CuNiS2 (P63/mmc)

This crystal was derived from AuCoS2 (P63/mmc) by replacing Au by Cu, then replacing Co by Ni.

The geometry is from PBEsol (VASP, 500 eV cutoff) under symmetry constraints. Values from the machine-learned potential MACE-MPA-0 follow a separate relaxation.

Computing times, on virtual CPUs of a shared Intel Xeon server
Method | k-points | One run
PBEsol (VASP) | 13×13×3 | not given
r2SCAN (Quantum ESPRESSO) | 13×13×3 | 3.9 min on 12 CPUs
TASK (VASP) | 13×13×3 | not given
HSE06 (VASP) | 7×7×2 | not given
MACE-MPA-0 | n/a | under 1 s on 1 CPU
PBEsol+DMFT (w2dynamics) | 14×14×4 | not given
One run is the wall time to compute the 8-atom cell from scratch, at fixed geometry with those k-points, plus any analysis of its bands, orbitals and charges, which differs between methods. DMFT's k-points and times are for primitive cells, which can have fewer atoms, and one run covers its bands and all the iterations of its loop.

A machine-learned potential finds that this structure, once disturbed, distorts and gains at least 9 meV per atom. The properties listed below are for a state with no moment on Ni. The formation energy's elemental references include the S8 molecule. The density of states is a broadened average over interpolated bands, and can be 20% or more from the value at the Fermi level itself.

{"space_group": "P63/mmc (No. 194)", "abc_angstrom": [3.336, 3.336, 13.21], "angles": [90, 90, 120], "sites": [["S", "4f", 0.3333, 0.6667, 0.0893], ["Ni", "2a", 0, 0, 0], ["Cu", "2c", 0.3333, 0.6667, 0.25]]}

Method | Formation energy (eV/atom) | Volume per atom (Å³) | Bulk modulus (GPa) | Density of states at E_F (states/eV per atom)
PBEsol | −0.232 | 15.91 | n/a | 0.61
MACE-MPA-0 | −0.200 | 16.75 | 75 | n/a

It has no band gap in PBEsol, and the states at the Fermi level are mainly Ni d and S p. Dynamical mean-field theory (PBEsol+DMFT in w2dynamics; U = 8.5 eV and J = 0.93 eV on Ni d; a static U of 3 eV on S p) describes the paramagnet at 600 K. Such results depend on U and J, and some true Mott insulators stay metals. The paramagnet is a Fermi liquid. It has a mass enhancement of 1.3 and no large unscreened d moment.

At 0 K, MACE-MPA-0 finds it unstable, with imaginary vibration in a supercell of 32 atoms (down to 68i cm⁻¹).